Relaxed structures from a DFT study of interstitial B in MgF2 (P42/mnm)

They can include metastable forms and reference structures, such as a clean host or a free molecule. Learned potentials proposed many of the starting structures, and made any amorphous part.

A periodic cell (BF128Mg64, charge +3), relaxed in r2SCAN:
193
Lattice="-9.2388 -9.2388 0 9.2388 -9.2388 0 0 -9.2388 12.1788" pbc="T T T"
F -6.185 -10.253 0.005
B -6.174 -8.865 0.002
F -7.492 -8.225 0.008
F -5.59 -8.379 1.184
F -1.171 -8.483 1.325
F -0.829 -17.53 1.464
Mg -2.329 -16.176 1.515
F -3.727 -14.757 1.521
F 0.852 -14.773 1.487
F -0.928 -12.995 1.541
F 3.627 -13.005 1.523
F -5.528 -12.899 1.493
Mg 2.286 -11.563 1.53
Mg 6.892 -11.568 1.528
F -8.339 -10.179 1.5
F 0.876 -10.155 1.549
F 5.515 -10.156 1.504
F -3.575 -10.123 1.486
F 3.676 -8.338 1.51
Mg 2.306 -6.919 1.52
Mg -2.323 -6.752 1.542
F -3.759 -5.462 1.525
F 0.925 -5.486 1.515
F -0.907 -3.711 1.524
Mg 2.309 -15.93 1.65
Mg -2.341 -11.722 1.6
Mg -7.008 -11.638 1.617
Mg -0.006 -18.465 3.042
F -3.219 -17.098 3.021
F 1.476 -17.086 2.967
F -1.404 -15.282 3.031
F 1.368 -12.483 3.034
F 6.006 -12.448 3.038
F -1.426 -10.689 3.032
F 3.208 -10.666 3.029
F -6 -10.614 2.969
F 7.844 -10.63 3.01
Mg 4.608 -9.253 3.027
F -3.272 -7.814 2.958
F 1.308 -7.835 2.987
F 3.193 -6.028 3.032
F 3.283 -15.269 3.113
Mg -4.651 -13.89 3.057
Mg -0.027 -13.88 3.078
Mg 4.615 -13.804 3.083
F -7.855 -12.469 3.109
F -3.269 -12.481 3.098
Mg -4.513 -9.332 3.083
Mg -0.044 -9.277 3.065
F -1.383 -6.043 3.054
Mg -0.005 -4.628 3.067
F 0.933 -19.368 4.537
F -0.9 -17.565 4.548
F 3.73 -17.612 4.514
F 0.919 -14.814 4.546
Mg 6.933 -11.545 4.55
F 5.53 -10.152 4.544
F -0.964 -8.357 4.539
F 3.681 -8.348 4.537
Mg 2.286 -6.956 4.54
Mg -2.325 -16.184 4.556
Mg 2.324 -16.212 4.617
F -3.721 -14.784 4.558
F 5.532 -14.765 4.556
F -0.922 -12.978 4.574
F 3.683 -12.952 4.582
F 8.315 -12.966 4.563
F -5.543 -12.942 4.554
Mg -2.3 -11.585 4.615
Mg 2.288 -11.554 4.558
Mg -6.928 -11.541 4.603
F -3.68 -10.174 4.598
F 0.889 -10.155 4.557
Mg -2.335 -6.933 4.582
F 0.903 -5.553 4.564
F 1.386 -21.705 6.093
F -1.388 -19.894 6.062
F 3.211 -19.872 6.096
Mg -0.015 -18.489 6.08
Mg 4.611 -18.485 6.116
F -3.24 -17.091 6.083
F 1.392 -17.11 6.104
F 5.997 -17.087 6.084
F -6.012 -15.289 6.061
F -1.4 -15.285 6.078
F 3.22 -15.29 6.109
Mg -4.625 -13.868 6.075
Mg 0 -13.883 6.089
Mg 4.608 -13.87 6.093
F -3.227 -12.468 6.11
F 1.378 -12.46 6.074
F 6.01 -12.473 6.056
F -1.389 -10.647 6.101
F 3.21 -10.632 6.073
Mg -0.013 -9.245 6.087
Mg 4.612 -9.249 6.052
F 1.396 -7.867 6.069
F -1.401 -6.044 6.09
Mg 0.003 -4.647 6.081
F -0.917 -22.218 7.595
Mg -2.299 -20.829 7.55
Mg 2.29 -20.794 7.611
F -3.679 -19.418 7.568
F 0.886 -19.399 7.611
F -0.964 -17.601 7.627
F 3.68 -17.584 7.632
Mg -6.908 -16.21 7.553
Mg -2.333 -16.175 7.584
Mg 2.281 -16.194 7.631
Mg 6.911 -16.182 7.611
F -8.314 -14.813 7.625
F -3.703 -14.766 7.609
F 0.9 -14.79 7.605
F 5.513 -14.785 7.609
F -0.923 -12.961 7.606
F -5.549 -12.949 7.586
F 3.69 -12.942 7.612
Mg -2.303 -11.54 7.615
Mg 2.307 -11.539 7.564
F -3.709 -10.149 7.624
F 0.931 -10.125 7.627
F -0.897 -8.319 7.618
F -5.505 -17.613 7.656
Mg -0.024 -23.119 9.093
F -3.271 -21.72 9.067
F 1.376 -21.727 9.137
F -1.426 -19.933 9.135
F 3.204 -19.901 9.139
Mg -4.512 -18.575 9.083
Mg -0.046 -18.517 9.104
Mg 4.605 -18.491 9.142
F 6.017 -17.096 9.148
F -5.95 -15.267 9.059
F -1.38 -15.285 9.11
F 3.189 -15.265 9.139
F 7.831 -15.276 9.136
Mg -0.007 -13.865 9.102
Mg 4.585 -13.889 9.109
Mg -4.617 -13.802 9.083
F 1.381 -12.466 9.059
F -3.224 -12.448 9.124
Mg -0.002 -9.224 9.122
F -7.758 -17.087 9.197
F -3.27 -17.056 9.207
F 1.304 -17.073 9.182
F -1.395 -10.626 9.159
F 3.236 -10.612 9.197
Mg -6.927 -15.933 10.517
Mg 2.231 -11.637 10.548
F -0.928 -22.235 10.63
F 3.635 -22.238 10.642
Mg -2.342 -20.964 10.567
Mg 2.29 -20.801 10.64
F 0.879 -19.394 10.62
Mg 2.302 -16.158 10.649
Mg -2.32 -15.992 10.622
F 5.515 -14.752 10.643
F -3.751 -14.697 10.64
F -0.908 -12.948 10.646
Mg -2.349 -11.568 10.639
F 0.852 -24.017 10.684
F -3.576 -19.364 10.682
F 5.503 -19.405 10.664
F 3.672 -17.579 10.66
F 8.406 -17.533 10.697
Mg 6.91 -16.173 10.652
F 0.922 -14.726 10.653
F 3.712 -12.897 10.673
F 0.909 -10.171 10.667
F -1.164 -17.723 10.835
F -5.602 -17.623 10.992
F -1.429 -24.489 12.174
F 3.138 -24.525 12.172
Mg -0.062 -23.077 12.174
Mg 4.583 -23.047 12.172
F -3.231 -21.709 12.174
F 1.342 -21.687 12.173
F 5.982 -21.702 12.174
F -1.403 -19.966 12.173
F 3.169 -19.887 12.176
Mg 9.102 -18.607 12.173
Mg -2.669 -18.531 12.173
Mg 0.172 -18.526 12.173
Mg 4.596 -18.486 12.174
F 6.02 -17.096 12.17
F 1.36 -17.04 12.175
F -3.307 -16.802 12.169
F 3.201 -15.251 12.173
F -1.364 -15.222 12.172
Mg 4.605 -13.888 12.172
Mg 0.024 -13.821 12.174
F 1.452 -12.398 12.172
F -1.452 -10.708 12.172

A periodic cell (BF128Mg64, charge +1), relaxed in r2SCAN:
193
Lattice="-9.2388 -9.2388 0 9.2388 -9.2388 0 0 -9.2388 12.1788" pbc="T T T"
F 1.379 -17.097 0.01
F -5.996 -10.642 0.007
F 7.818 -10.647 0.009
Mg -0.016 -9.238 0
Mg 4.624 -9.243 0.001
F -1.375 -6.023 0.033
F 3.251 -6.049 0.018
Mg -4.623 -4.648 0.021
F -3.224 -3.248 0.006
F 1.406 -3.2 0.03
Mg -0.016 -0.021 0.002
Mg 0.024 -4.616 0.053
F -0.924 -17.581 1.526
Mg -2.306 -16.177 1.502
Mg 2.302 -16.181 1.519
F -3.696 -14.778 1.515
F 0.92 -14.768 1.49
F -5.529 -12.962 1.516
F 3.709 -12.96 1.526
F -0.919 -12.947 1.493
Mg -2.321 -11.552 1.51
Mg 6.919 -11.557 1.531
Mg -6.919 -11.546 1.537
Mg 2.322 -11.54 1.502
F -8.328 -10.149 1.528
F -3.708 -10.142 1.511
F 0.911 -10.145 1.511
F 5.535 -10.144 1.531
F -5.537 -8.339 1.518
F -0.925 -8.339 1.514
F 3.708 -8.339 1.524
Mg -2.312 -6.939 1.538
Mg 2.306 -6.945 1.522
F -3.701 -5.54 1.525
F -0.919 -3.714 1.546
F 0.92 -5.535 1.551
Mg -0.016 -18.481 3.039
F -1.37 -15.258 3.006
F 3.247 -15.288 3.025
Mg -4.619 -13.889 3.02
Mg 4.623 -13.87 3.046
Mg 0.024 -13.846 2.986
F -7.842 -12.469 3.043
F -3.227 -12.484 3.035
F 1.405 -12.432 3.008
F -6.008 -10.646 3.047
F -1.421 -10.642 3.032
F 3.245 -10.639 3.035
Mg -0.015 -9.257 3.037
Mg -4.622 -9.243 3.041
Mg 4.629 -9.228 3.047
F 1.381 -7.858 3.032
F -3.23 -7.848 3.047
F -3.212 -17.058 3.071
F 1.37 -17.064 3.059
F 5.999 -12.446 3.06
F 7.832 -10.643 3.053
F -1.405 -6.031 3.054
F 3.221 -6.045 3.051
Mg -0.012 -4.624 3.061
F 0.934 -19.406 4.527
Mg -2.259 -16.136 4.533
F 1.043 -14.657 4.499
F -5.534 -12.962 4.522
F -0.876 -12.892 4.49
Mg -2.33 -11.566 4.549
Mg 2.321 -11.549 4.523
F -0.962 -17.63 4.619
F 3.701 -17.585 4.577
Mg 2.329 -16.159 4.553
F -3.706 -14.801 4.59
F 5.523 -14.781 4.573
F 3.698 -12.967 4.561
F 8.314 -12.945 4.574
Mg -6.925 -11.571 4.551
Mg 6.919 -11.542 4.574
F -3.716 -10.177 4.565
F 0.902 -10.169 4.562
F 5.561 -10.075 4.616
F -0.936 -8.368 4.564
F 3.69 -8.338 4.573
Mg 2.264 -6.952 4.554
Mg -2.317 -6.946 4.571
F 0.886 -5.54 4.564
F -1.086 -15.222 5.779
Mg -4.712 -13.864 6.03
Mg 0.093 -13.708 5.961
F -1.38 -19.906 6.1
Mg 0.079 -18.59 6.063
F 1.388 -17.068 6.083
F -6.102 -15.264 6.067
F 3.209 -15.259 6.109
Mg 4.622 -13.863 6.087
Mg 9.217 -13.867 6.087
F -3.213 -12.561 6.095
F -7.825 -12.489 6.079
F 1.449 -12.415 6.101
F 5.993 -12.442 6.088
F -6 -10.683 6.078
F -1.402 -10.712 6.097
F 3.217 -10.686 6.059
Mg -4.609 -9.273 6.085
Mg -0.028 -9.271 6.085
Mg 4.515 -9.284 6.103
F -3.229 -7.863 6.091
F 1.344 -7.855 6.072
F -1.411 -6.039 6.089
F -3.568 -16.911 6.39
F -0.926 -22.192 7.61
Mg -2.324 -20.792 7.609
Mg 2.341 -20.84 7.61
F 0.987 -19.461 7.61
F -3.737 -19.373 7.611
F -5.721 -17.68 7.612
F -0.694 -17.694 7.609
F 3.717 -17.621 7.61
Mg -7.016 -16.186 7.61
Mg 2.374 -16.22 7.61
Mg 6.923 -16.186 7.609
B -3.106 -16.138 7.611
Mg -0.98 -15.831 7.611
F -4.09 -15.016 7.615
F 0.789 -14.879 7.615
F -8.365 -14.771 7.61
F 5.525 -14.776 7.609
F -0.89 -13.057 7.608
F -5.506 -12.975 7.609
F 3.705 -12.955 7.61
Mg -2.322 -11.617 7.61
Mg 2.345 -11.519 7.61
F -3.708 -10.207 7.609
F 0.906 -10.166 7.61
F -0.941 -8.375 7.61
F -3.563 -16.911 8.844
Mg -0.021 -23.104 9.133
F -3.245 -21.681 9.131
F 1.414 -21.727 9.142
F -1.382 -19.903 9.12
F 3.239 -19.919 9.142
Mg -4.724 -18.522 9.12
Mg 4.634 -18.513 9.135
F -7.897 -17.093 9.148
F 1.393 -17.071 9.138
F 6.01 -17.1 9.127
F 3.212 -15.261 9.111
F 7.829 -15.275 9.128
Mg 4.625 -13.863 9.132
F -3.214 -12.562 9.125
F 1.449 -12.413 9.119
F -1.4 -10.714 9.122
Mg -0.029 -9.272 9.136
Mg 0.079 -18.59 9.155
F -6.109 -15.26 9.155
Mg -4.716 -13.862 9.19
F 3.218 -10.687 9.16
Mg 0.095 -13.711 9.258
F -1.09 -15.219 9.443
F -0.924 -22.18 10.645
Mg -2.318 -20.778 10.646
F -3.68 -19.315 10.606
F -5.554 -17.577 10.649
F -0.962 -17.626 10.599
F 3.708 -17.585 10.642
Mg 6.926 -16.184 10.647
F -3.714 -14.8 10.632
F 5.527 -14.778 10.646
F 0.885 -24.017 10.655
F 3.704 -22.198 10.698
Mg 2.315 -20.806 10.669
F 0.933 -19.404 10.691
F 5.527 -19.417 10.655
F 8.303 -17.607 10.655
Mg -6.978 -16.191 10.666
Mg 2.335 -16.159 10.668
Mg -2.268 -16.138 10.681
F 1.046 -14.661 10.718
F 3.701 -12.968 10.658
F -0.871 -12.894 10.73
Mg -2.327 -11.571 10.669
Mg 2.323 -11.551 10.697
F 0.904 -10.17 10.658
F -3.218 -17.061 12.148
F -1.403 -24.507 12.164
Mg -0.012 -23.097 12.159
F -3.239 -21.682 12.159
F 1.397 -21.704 12.176
F -1.41 -19.876 12.167
F 3.234 -19.881 12.172
Mg -4.616 -18.469 12.173
F 1.373 -17.063 12.158
F 6.015 -17.086 12.171
F -6.022 -15.283 12.168
Mg 4.626 -13.869 12.175

A periodic cell (BF128Mg64, charge -1, atomic moments summing to 1.1 μB), relaxed in r2SCAN:
193
Lattice="-9.2388 -9.2388 0 9.2388 -9.2388 0 0 -9.2388 12.1788" pbc="T T T"
F -1.404 -15.294 0.005
Mg -0.005 -13.885 0.004
Mg 4.636 -13.821 0
F 5.998 -12.469 0.004
F -1.412 -10.65 0.002
F 3.187 -10.644 0.001
Mg 8.99 -9.354 0.005
Mg 4.591 -9.257 0.001
Mg -4.719 -9.247 0.005
Mg -0.024 -9.245 0.001
F 1.377 -7.848 0.001
F 5.966 -7.846 -0.001
F -1.42 -6.028 0
F 3.203 -6.039 0.003
Mg -0.024 -4.624 -0.001
B -7.657 -8.181 0.055
F -6.789 -9.352 0.172
Mg -2.355 -16.174 1.523
F -3.732 -14.769 1.51
F -0.941 -12.953 1.525
Mg 2.283 -11.558 1.53
Mg -6.923 -11.541 1.477
Mg -2.342 -11.55 1.515
F 0.887 -10.155 1.528
F 5.486 -10.168 1.534
F -3.714 -10.129 1.538
F -0.92 -8.333 1.528
F 3.676 -8.346 1.524
Mg -2.342 -6.947 1.529
Mg 2.292 -6.932 1.524
F -3.707 -5.51 1.546
F 0.894 -5.537 1.519
F -0.938 -3.724 1.527
F -1.108 -17.674 1.578
Mg 2.375 -16.034 1.585
F 0.924 -14.682 1.567
F -5.601 -13.049 1.597
F 3.719 -12.914 1.551
Mg 6.894 -11.57 1.56
F -8.554 -10.383 1.59
F -5.305 -8.102 1.65
Mg -0.005 -18.474 3.02
F -1.421 -15.263 3.039
F -3.239 -12.468 3.043
F -6.039 -10.592 3.004
F -1.414 -10.647 3.045
F 1.379 -7.846 3.045
F -1.398 -6.011 3.047
Mg 0.001 -4.608 3.041
F -3.289 -17.052 3.064
F 1.4 -17.068 3.131
F 3.204 -15.18 3.144
Mg -4.63 -13.888 3.055
Mg -0.028 -13.848 3.058
Mg 4.622 -13.842 3.067
F -7.818 -12.487 3.055
F 6.004 -12.465 3.077
F 1.374 -12.442 3.068
F 3.193 -10.636 3.055
F 7.777 -10.64 3.089
Mg -4.594 -9.206 3.065
Mg -0.02 -9.243 3.053
Mg 4.593 -9.242 3.051
F -3.147 -7.856 3.104
F 3.215 -6.058 3.062
Mg -6.933 -11.536 4.538
F 0.889 -19.399 4.568
F -0.934 -17.577 4.568
F 3.722 -17.548 4.595
Mg -2.321 -16.177 4.561
Mg 2.294 -16.167 4.603
F -3.714 -14.769 4.577
F 0.891 -14.758 4.585
F 5.535 -14.766 4.585
F 8.318 -12.95 4.572
F -5.528 -12.938 4.567
F -0.931 -12.946 4.578
F 3.709 -12.93 4.592
Mg -2.328 -11.551 4.559
Mg 2.298 -11.547 4.582
Mg 6.913 -11.549 4.59
F -3.723 -10.157 4.577
F 0.898 -10.152 4.576
F 5.501 -10.155 4.576
F -0.896 -8.324 4.588
F 3.681 -8.342 4.577
Mg -2.287 -6.916 4.586
Mg 2.288 -6.94 4.566
F 0.898 -5.535 4.567
Mg -0.001 -23.09 6.085
F -1.419 -19.883 6.105
F 3.207 -19.87 6.074
Mg -0.018 -18.487 6.078
Mg 4.614 -18.476 6.093
F -3.229 -17.079 6.084
F 1.378 -17.087 6.106
F -6.03 -15.253 6.074
F -1.406 -15.258 6.076
F 3.203 -15.26 6.117
F 7.847 -15.26 6.11
Mg -4.632 -13.853 6.084
Mg -0.009 -13.856 6.095
Mg 4.607 -13.868 6.094
F -7.846 -12.452 6.074
F -3.231 -12.456 6.082
F 1.392 -12.461 6.099
F 6.007 -12.469 6.099
F -1.411 -10.64 6.076
F 3.208 -10.638 6.103
Mg -0.004 -9.247 6.107
Mg 4.608 -9.238 6.09
F -3.212 -7.847 6.096
F 1.389 -7.842 6.085
F -0.929 -22.192 7.605
Mg -2.329 -20.8 7.62
Mg 2.295 -20.782 7.594
F -3.718 -19.4 7.6
F 0.889 -19.393 7.604
F -5.522 -17.559 7.596
F -0.919 -17.573 7.601
F 3.682 -17.586 7.604
Mg -6.935 -16.164 7.594
Mg -2.306 -16.16 7.597
Mg 2.282 -16.189 7.619
Mg 6.932 -16.188 7.621
F -8.335 -14.753 7.599
F -3.71 -14.76 7.595
F 0.889 -14.785 7.611
F 5.532 -14.787 7.597
F -0.926 -12.954 7.605
F 3.709 -12.961 7.612
F -5.538 -12.933 7.594
Mg 2.311 -11.553 7.627
Mg -2.318 -11.544 7.593
F -3.729 -10.153 7.609
F 0.904 -10.164 7.615
F -0.921 -8.348 7.622
Mg -0.021 -23.093 9.127
F -3.241 -21.716 9.135
F 1.376 -21.684 9.113
F -1.41 -19.897 9.128
F 3.191 -19.872 9.122
Mg -4.598 -18.47 9.122
Mg -0.025 -18.488 9.129
Mg 4.593 -18.48 9.13
F -7.844 -17.068 9.062
F -3.183 -17.084 9.089
F 1.373 -17.092 9.141
F 5.961 -17.059 9.12
F -1.405 -15.26 9.13
F 3.22 -15.317 9.116
F 7.826 -15.27 9.142
F -6.025 -15.211 9.077
Mg -0.011 -13.862 9.132
Mg 4.62 -13.914 9.117
Mg -4.625 -13.85 9.117
F -3.238 -12.465 9.098
F 1.405 -12.499 9.105
F -1.438 -10.654 9.105
F 3.216 -10.633 9.155
Mg 0.014 -9.249 9.166
F 0.916 -23.942 10.624
F 3.723 -22.146 10.629
Mg 2.285 -20.795 10.648
F -3.683 -19.36 10.639
F 5.486 -19.409 10.644
F 8.155 -17.675 10.607
F -5.379 -17.445 10.563
Mg -6.893 -16.084 10.623
F -3.702 -14.746 10.637
F 3.624 -13.102 10.563
F -0.942 -12.968 10.647
Mg -2.355 -11.58 10.621
F 0.765 -10.353 10.609
F -0.938 -22.197 10.658
Mg -2.337 -20.792 10.662
F 0.885 -19.397 10.655
F -0.922 -17.575 10.652
F 3.676 -17.588 10.658
Mg -2.34 -16.186 10.651
Mg 2.293 -16.174 10.658
Mg 6.896 -16.18 10.661
F 0.892 -14.78 10.653
F 5.519 -14.776 10.671
Mg 2.322 -11.601 10.659
F -5.615 -20.424 12.122
F 3.239 -24.336 12.175
F -3.216 -21.729 12.175
F 1.38 -21.694 12.177
F 7.694 -19.956 12.171
F -3.212 -17.101 12.174
Mg 4.556 -13.813 12.176
F 1.388 -12.491 12.174

A periodic cell (BF128Mg64, charge -2, atomic moments summing to 0.5 μB), relaxed in r2SCAN:
193
Lattice="-9.2388 -9.2388 0 9.2388 -9.2388 0 0 -9.2388 12.1788" pbc="T T T"
F -3.237 -12.458 0
F 1.365 -12.422 0.023
Mg 9.088 -9.357 0.012
F -5.715 -6.046 0.012
F -1.412 -1.559 0.028
F -1.671 -15.025 0.175
Mg 2.228 -16.082 1.391
Mg -2.335 -16.2 1.547
F -5.54 -12.957 1.507
F -0.902 -12.911 1.547
F 3.726 -12.934 1.524
Mg -6.942 -11.558 1.504
Mg -2.296 -11.566 1.502
Mg 2.28 -11.573 1.526
F 5.516 -10.168 1.535
F -3.71 -10.142 1.508
F 0.921 -10.12 1.527
F -5.592 -8.354 1.49
F -0.914 -8.338 1.519
F 3.693 -8.347 1.515
Mg -2.307 -6.934 1.511
Mg 2.318 -6.935 1.513
F -3.611 -5.466 1.54
F 0.911 -5.547 1.517
F -0.931 -3.766 1.535
F -3.802 -14.814 1.58
Mg 6.917 -11.575 1.558
F -8.386 -10.249 1.565
F -1.277 -17.834 1.716
F 1.131 -14.463 1.749
Mg -0.024 -18.484 3.021
F 1.359 -17.064 3.026
F 3.284 -15.313 3.025
Mg -4.643 -13.854 3.046
Mg 4.605 -13.877 3.029
F -7.83 -12.495 3.045
F -3.242 -12.447 3.036
F -6.024 -10.653 3.029
F -1.407 -10.627 3.041
F 3.226 -10.636 3.046
Mg -4.662 -9.216 3.004
Mg 0.001 -9.243 3.049
Mg 4.614 -9.241 3.041
F -3.242 -7.826 3.027
F 1.391 -7.835 3.039
F -1.375 -6.054 3.045
Mg 0.003 -4.639 3.047
F -3.328 -17.017 3.113
F -1.397 -15.258 3.064
Mg -0.043 -13.777 3.065
F 5.991 -12.466 3.074
F 1.335 -12.325 3.121
F 7.872 -10.754 3.104
F 3.194 -6.022 3.058
Mg 2.286 -16.157 4.501
Mg -6.946 -11.543 4.543
Mg -2.334 -11.527 4.544
F -3.723 -10.126 4.532
F 0.912 -19.376 4.56
F -0.944 -17.584 4.571
F 3.682 -17.577 4.553
Mg -2.314 -16.157 4.562
F 5.535 -14.757 4.564
F -3.705 -14.738 4.576
F 0.91 -14.728 4.569
F 3.686 -12.951 4.554
F 8.318 -12.992 4.578
F -5.548 -12.947 4.564
F -0.952 -12.934 4.605
Mg 6.926 -11.579 4.587
Mg 2.312 -11.515 4.583
F 5.54 -10.153 4.566
F 0.923 -10.101 4.596
F 3.682 -8.362 4.581
F -0.925 -8.334 4.564
Mg -2.319 -6.929 4.555
Mg 2.305 -6.945 4.567
F 0.917 -5.539 4.569
F -1.398 -19.891 6.097
Mg -4.6 -18.49 6.085
Mg -0.013 -18.465 6.065
F -3.227 -17.07 6.088
F 1.375 -17.052 6.051
F -5.999 -15.273 6.071
F -1.384 -15.275 6.083
F 3.201 -15.261 6.054
Mg 0.007 -13.862 6.082
Mg 4.59 -13.854 6.071
Mg -4.63 -13.85 6.082
F 5.999 -12.457 6.098
F -7.84 -12.446 6.065
F -3.255 -12.428 6.061
F 1.393 -12.444 6.097
F 3.245 -10.655 6.101
F -6.004 -10.642 6.051
F -1.411 -10.628 6.06
Mg -4.626 -9.231 6.064
Mg -0.013 -9.222 6.114
F -3.234 -7.838 6.062
F 1.39 -7.826 6.084
F -1.398 -6.036 6.07
Mg 0.009 -4.634 6.095
F -0.903 -22.183 7.576
Mg -2.298 -20.807 7.621
Mg 2.322 -20.742 7.578
F -3.687 -19.399 7.611
F 0.939 -19.323 7.56
F -5.511 -17.601 7.584
F -0.922 -17.583 7.608
F 3.686 -17.585 7.583
Mg -6.903 -16.183 7.603
Mg -2.303 -16.169 7.601
Mg 2.305 -16.176 7.58
Mg 6.897 -16.165 7.597
F -8.289 -14.755 7.592
F 0.912 -14.777 7.599
F 5.484 -14.772 7.555
F -3.658 -14.73 7.574
F -0.931 -12.989 7.581
F 3.703 -12.951 7.609
F -5.539 -12.944 7.6
Mg -2.313 -11.557 7.57
Mg 2.305 -11.544 7.62
F -3.705 -10.133 7.586
F 0.919 -10.142 7.603
F -0.93 -8.328 7.62
F 1.291 -21.507 9.013
F -5.856 -15.315 9.036
F 7.737 -15.135 8.993
F -1.337 -10.762 9.029
Mg 0.037 -23.089 9.13
F -3.207 -21.718 9.132
F -1.376 -19.906 9.138
F 3.234 -19.871 9.121
Mg -4.611 -18.492 9.132
Mg 0.016 -18.499 9.122
Mg 4.632 -18.463 9.129
F -7.791 -17.09 9.059
F -3.206 -17.085 9.114
F 1.392 -17.075 9.115
F 5.942 -17.007 9.093
F -1.373 -15.286 9.118
F 3.213 -15.272 9.109
Mg -0.001 -13.866 9.12
Mg 4.637 -13.891 9.125
Mg -4.582 -13.842 9.115
F 1.422 -12.51 9.107
F -3.216 -12.444 9.094
F 3.23 -10.658 9.135
Mg 0.007 -9.232 9.184
F 1.448 -23.489 10.415
F 7.889 -17.989 10.5
F 3.776 -22.152 10.629
Mg 2.27 -20.858 10.637
F -3.682 -19.415 10.649
F 5.51 -19.415 10.636
F -5.474 -17.56 10.619
F -0.905 -17.581 10.641
F 3.688 -17.586 10.65
Mg -2.305 -16.183 10.644
Mg 2.315 -16.177 10.641
F 0.912 -14.782 10.644
F 5.532 -14.794 10.63
F -3.618 -14.72 10.617
F -0.92 -12.988 10.638
F 3.716 -12.978 10.649
Mg -2.282 -11.525 10.609
F 0.83 -10.323 10.606
F -0.871 -22.264 10.675
Mg -2.264 -20.854 10.668
F 0.929 -19.372 10.654
Mg 7.068 -16.165 10.681
Mg -6.811 -16.015 10.651
Mg 2.305 -11.58 10.65
F -0.158 -25.145 10.794
B 0.72 -25.851 11.975
Mg 0.193 -23.379 12.145
F -6.023 -19.901 12.161
F -1.397 -19.873 12.166
F 3.214 -19.893 12.17
Mg -4.646 -18.47 12.157
Mg 0.008 -18.49 12.172
Mg 4.627 -18.494 12.165
F -3.211 -17.085 12.172
F 1.389 -17.07 12.171
F 5.977 -17.059 12.173
F -1.375 -15.29 12.166
F 3.214 -15.267 12.165
Mg -0.007 -13.869 12.171
Mg 4.662 -13.904 12.174
Mg -4.543 -13.81 12.17
F 1.408 -12.507 12.178
F -3.205 -12.439 12.163
